Relaxed structures: KCrC4H4O10

One point defect at a time was put into KCrC4H4O10: H vacancy; O vacancy (site 3 of 3); Cr interstitial. The perfect cell has 40 atoms. Its lattice was held, and the atoms relaxed.

KCrC4H4O10 (C2/m), spin-polarized, relaxed in PBEsol:
{"group": "C2/m", "cell": {"a": 6.62, "b": 7.091, "c": 10.029, "beta": 90.41}, "sites": [["C", "8j", 0.1337, 0.3909, 0.2483], ["Cr", "2d", 0, 0.5, 0.5], ["H", "8j", 0.1551, 0.1166, 0.4016], ["K", "2a", 0, 0, 0], ["O", "4i", 0.2143, 0, 0.4444], ["O", "8j", 0.0677, 0.3187, 0.3598], ["O", "8j", 0.1935, 0.3005, 0.1527]]}

A neutral H vacancy in KCrC4H4O10 (C2/m), 40-atom cell, spin-polarized, relaxed in PBEsol:
39
Lattice="6.6195 0 0.1048 0 -7.0914 0 -3.0792 3.5457 -10.0784" pbc="T T T"
K -2.982 -3.521 -10.014
O -1.881 -1.35 -8.583
O -1.787 1.48 -8.513
O 1.405 -2.11 -8.427
O 1.46 2.139 -8.447
C -2.298 -0.724 -7.614
C -2.238 0.826 -7.584
C 1.016 -4.319 -7.507
C 1.024 -2.775 -7.484
O 3.801 -1.227 -6.438
O 3.911 1.324 -6.364
O 0.507 2.257 -6.414
O 0.592 -2.285 -6.341
H 1.121 0.84 -5.974
H 4.567 -4.356 -5.86
H 1.141 -0.804 -5.945
O 1.519 0.029 -5.531
O 4.939 -3.57 -5.34
Cr -0.002 -3.56 -5.029
Cr 3.419 -0.002 -5.013
O -1.314 -0.027 -4.535
O 1.913 -3.571 -4.422
H -0.964 -0.859 -4.085
H -0.924 0.779 -4.083
H 2.348 -4.39 -4.027
H 2.346 -2.742 -4.048
O -0.272 -4.853 -3.598
O -0.38 -2.276 -3.606
O 2.937 -1.292 -3.615
O 2.985 1.284 -3.585
C -0.745 -4.347 -2.481
C 2.501 -0.783 -2.493
C 2.529 0.766 -2.475
C 5.821 -2.798 -2.377
O 2.136 -5.691 -1.507
O 2.088 -1.424 -1.537
O 5.488 -5.002 -1.425
O 5.409 -2.172 -1.416
K 3.264 -3.542 0.041

A neutral O vacancy (site 3 of 3) in KCrC4H4O10 (C2/m), 40-atom cell, spin-polarized, relaxed in PBEsol:
39
Lattice="6.6195 0 0.1048 0 -7.0914 0 -3.0792 3.5457 -10.0784" pbc="T T T"
K 3.519 -3.543 -9.932
O 1.428 -2.07 -8.484
O -1.877 -1.424 -8.54
O -1.872 1.404 -8.545
C 1.159 -4.309 -7.563
C -2.273 -0.781 -7.579
C -2.267 0.766 -7.581
C 1.063 -2.756 -7.535
O 0.701 -4.748 -6.461
O 0.615 -2.251 -6.397
O 3.905 -1.289 -6.354
O 3.926 1.278 -6.352
H 1.161 -0.826 -5.993
H 1.195 0.833 -6.021
H 4.483 -4.378 -5.939
H 4.488 -2.725 -5.948
O 1.554 0.011 -5.572
O 4.881 -3.55 -5.521
Cr 0.132 -3.527 -5.008
Cr 3.429 -0.001 -4.956
O -1.317 -0.004 -4.462
O 2.003 -3.546 -4.398
H 2.383 -4.373 -3.963
H 2.393 -2.716 -3.975
H -0.942 -0.829 -4.012
H -0.934 0.828 -4.035
O 2.941 -5.812 -3.554
O -0.366 -4.828 -3.619
O -0.381 -2.251 -3.578
O 2.94 -1.285 -3.56
C 5.783 -4.332 -2.4
C 5.778 -2.783 -2.374
C 2.476 -0.779 -2.447
C 2.471 0.767 -2.447
O 2.046 -5.685 -1.497
O 5.358 -4.987 -1.46
O 2.064 -1.423 -1.495
O 5.354 -2.163 -1.408
K 3.239 -3.596 0.017

A neutral Cr interstitial in KCrC4H4O10 (C2/m), 40-atom cell, spin-polarized, relaxed in PBEsol:
41
Lattice="6.6195 0 0.1048 0 -7.0914 0 -3.0792 3.5457 -10.0784" pbc="T T T"
K 0.274 0 -10.018
Cr 3.573 0 -9.817
O -2.137 -1.347 -8.81
O -2.137 1.347 -8.81
O 1.361 -2.127 -8.482
O 1.361 2.127 -8.482
C 4.147 -0.714 -7.609
C 4.147 0.714 -7.609
C 0.971 -4.32 -7.515
C 0.971 -2.771 -7.515
O 3.81 -1.312 -6.488
O 3.81 1.312 -6.488
O 0.525 -4.825 -6.398
O 0.525 -2.267 -6.398
H 4.429 -4.371 -5.999
H 4.429 -2.721 -5.999
H 1.094 -0.827 -5.991
H 1.094 0.827 -5.991
O 1.503 0 -5.584
O 4.788 -3.546 -5.541
Cr 3.398 0 -5.07
Cr 0.029 -3.546 -4.975
O -1.343 0 -4.557
O 1.898 -3.546 -4.368
H -1.004 -0.823 -4.075
H -1.004 0.823 -4.075
H 2.346 -4.374 -4.012
H 2.346 -2.718 -4.012
O -0.414 -4.863 -3.568
O -0.414 -2.229 -3.568
O 2.974 -1.283 -3.643
O 2.974 1.283 -3.643
C 2.672 -0.775 -2.481
C 2.672 0.775 -2.481
C -0.463 -4.252 -2.402
C -0.463 -2.84 -2.402
O 2.4 -5.675 -1.475
O 2.4 -1.417 -1.475
O 6.078 -4.847 -1.138
O 6.078 -2.244 -1.138
K 0.129 0 -0.002
